Relaxed structures: PbS

The amount of Sn in PbS was varied, by putting it in place of one Pb atom in cells of 54, 32 and 16 atoms. In each cell the atoms and the lattice relaxed.

PbS (Fm-3m), relaxed in LC-ωPBE (our DFT code):
{"group": "Fm-3m", "cell": {"a": 5.94}, "sites": [["Pb", "4b", 0, 0, 0.5], ["S", "4a", 0, 0, 0]]}

Sn substituting for Pb in PbS (Fm-3m), 3.7% Sn, relaxed in HSE06 (our DFT code):
{"group": "Fm-3m", "cell": {"a": 17.889}, "sites": [["Pb", "24e", 0, 0, 0.333], ["Pb", "32f", 0.1666, 0.1666, 0.3334], ["Pb", "48h", 0, 0.1664, 0.1664], ["S", "4b", 0, 0, 0.5], ["S", "24e", 0, 0, 0.1643], ["S", "32f", 0.1666, 0.1666, 0.1666], ["S", "48i", 0, 0.1666, 0.3334], ["Sn", "4a", 0, 0, 0]]}

Sn substituting for Pb in PbS (Fm-3m), 3.7% Sn, relaxed in PBEsol (our DFT code):
{"group": "Fm-3m", "cell": {"a": 17.692}, "sites": [["Pb", "24e", 0, 0, 0.1672], ["Pb", "32f", 0.1666, 0.1666, 0.1666], ["Pb", "48i", 0, 0.1664, 0.3336], ["S", "4a", 0, 0, 0], ["S", "24e", 0, 0, 0.336], ["S", "32f", 0.1666, 0.1666, 0.3334], ["S", "48h", 0, 0.1666, 0.1666], ["Sn", "4b", 0, 0, 0.5]]}

Sn substituting for Pb in PbS (Fm-3m), 3.7% Sn, relaxed in r2SCAN (our DFT code):
{"group": "Fm-3m", "cell": {"a": 17.906}, "sites": [["Pb", "24e", 0, 0, 0.3329], ["Pb", "32f", 0.1666, 0.1666, 0.3334], ["Pb", "48h", 0, 0.1664, 0.1664], ["S", "4b", 0, 0, 0.5], ["S", "24e", 0, 0, 0.1642], ["S", "32f", 0.1666, 0.1666, 0.1666], ["S", "48i", 0, 0.1666, 0.3334], ["Sn", "4a", 0, 0, 0]]}

Sn substituting for Pb in PbS (Fm-3m), 3.7% Sn, relaxed in LC-ωPBE (our DFT code):
{"group": "Fm-3m", "cell": {"a": 17.803}, "sites": [["Pb", "24e", 0, 0, 0.1669], ["Pb", "32f", 0.1666, 0.1666, 0.1666], ["Pb", "48i", 0, 0.1664, 0.3336], ["S", "4a", 0, 0, 0], ["S", "24e", 0, 0, 0.3353], ["S", "32f", 0.1666, 0.1666, 0.3334], ["S", "48h", 0, 0.1665, 0.1665], ["Sn", "4b", 0, 0, 0.5]]}

Sn substituting for Pb in PbS (Fm-3m), 6.25% Sn, relaxed in HSE06 (our DFT code):
{"group": "Im-3m", "cell": {"a": 11.93}, "sites": [["Pb", "6b", 0, 0, 0.5], ["Pb", "24h", 0, 0.2496, 0.2496], ["S", "8c", 0.25, 0.25, 0.25], ["S", "12d", 0, 0.25, 0.5], ["S", "12e", 0, 0, 0.247], ["Sn", "2a", 0, 0, 0]]}

Sn substituting for Pb in PbS (Fm-3m), 6.25% Sn, relaxed in PBEsol (our DFT code):
{"group": "Im-3m", "cell": {"a": 11.788}, "sites": [["Pb", "6b", 0, 0, 0.5], ["Pb", "24h", 0, 0.2497, 0.2497], ["S", "8c", 0.25, 0.25, 0.25], ["S", "12d", 0, 0.25, 0.5], ["S", "12e", 0, 0, 0.2458], ["Sn", "2a", 0, 0, 0]]}

Sn substituting for Pb in PbS (Fm-3m), 6.25% Sn, relaxed in r2SCAN (our DFT code):
{"group": "Im-3m", "cell": {"a": 11.941}, "sites": [["Pb", "6b", 0, 0, 0.5], ["Pb", "24h", 0, 0.2496, 0.2496], ["S", "8c", 0.25, 0.25, 0.25], ["S", "12d", 0, 0.25, 0.5], ["S", "12e", 0, 0, 0.2468], ["Sn", "2a", 0, 0, 0]]}

Sn substituting for Pb in PbS (Fm-3m), 6.25% Sn, relaxed in LC-ωPBE (our DFT code):
{"group": "Im-3m", "cell": {"a": 11.856}, "sites": [["Pb", "6b", 0, 0, 0.5], ["Pb", "24h", 0, 0.2497, 0.2497], ["S", "8c", 0.25, 0.25, 0.25], ["S", "12d", 0, 0.25, 0.5], ["S", "12e", 0, 0, 0.2475], ["Sn", "2a", 0, 0, 0]]}

Sn substituting for Pb in PbS (Fm-3m), 12.5% Sn, relaxed in HSE06 (our DFT code) (doubtful):
{"group": "Fm-3m", "cell": {"a": 11.901}, "sites": [["Pb", "4a", 0, 0, 0], ["Pb", "24d", 0, 0.25, 0.25], ["S", "8c", 0.25, 0.25, 0.25], ["S", "24e", 0, 0, 0.2525], ["Sn", "4b", 0, 0, 0.5]]}

Sn substituting for Pb in PbS (Fm-3m), 12.5% Sn, relaxed in PBEsol (our DFT code):
{"group": "Fm-3m", "cell": {"a": 11.759}, "sites": [["Pb", "4b", 0, 0, 0.5], ["Pb", "24d", 0, 0.25, 0.25], ["S", "8c", 0.25, 0.25, 0.25], ["S", "24e", 0, 0, 0.2469], ["Sn", "4a", 0, 0, 0]]}

Sn substituting for Pb in PbS (Fm-3m), 12.5% Sn, relaxed in r2SCAN (our DFT code):
{"group": "Fm-3m", "cell": {"a": 11.911}, "sites": [["Pb", "4b", 0, 0, 0.5], ["Pb", "24d", 0, 0.25, 0.25], ["S", "8c", 0.25, 0.25, 0.25], ["S", "24e", 0, 0, 0.2473], ["Sn", "4a", 0, 0, 0]]}

Sn substituting for Pb in PbS (Fm-3m), 12.5% Sn, relaxed in LDA (VASP):
{"group": "Fm-3m", "cell": {"a": 11.651}, "sites": [["Pb", "4b", 0, 0, 0.5], ["Pb", "24d", 0, 0.25, 0.25], ["S", "8c", 0.25, 0.25, 0.25], ["S", "24e", 0, 0, 0.2469], ["Sn", "4a", 0, 0, 0]]}

Sn substituting for Pb in PbS (Fm-3m), 12.5% Sn, relaxed in r2SCAN+rVV10 (our DFT code):
{"group": "Fm-3m", "cell": {"a": 11.845}, "sites": [["Pb", "4a", 0, 0, 0], ["Pb", "24d", 0, 0.25, 0.25], ["S", "8c", 0.25, 0.25, 0.25], ["S", "24e", 0, 0, 0.2528], ["Sn", "4b", 0, 0, 0.5]]}

Sn substituting for Pb in PbS (Fm-3m), 12.5% Sn, relaxed in LC-ωPBE (our DFT code):
{"group": "Fm-3m", "cell": {"a": 11.842}, "sites": [["Pb", "4a", 0, 0, 0], ["Pb", "24d", 0, 0.25, 0.25], ["S", "8c", 0.25, 0.25, 0.25], ["S", "24e", 0, 0, 0.2521], ["Sn", "4b", 0, 0, 0.5]]}
